Relaxed structures: MoNi8

In MoNi8, every Ni atom was replaced by Fe, Cu or Ru. Each began in the structure of MoNi8, and the atoms and the lattice relaxed within its symmetry.

MoRu8 (I4/mmm), held on the lattice of MoNi8, relaxed in PBEsol (Quantum ESPRESSO):
{"group": "I4/mmm", "cell": {"a": 7.434, "c": 3.523}, "sites": [["Mo", "2a", 0, 0, 0], ["Ru", "8h", 0.1677, 0.1677, 0.5], ["Ru", "8i", 0, 0.3343, 0]]}
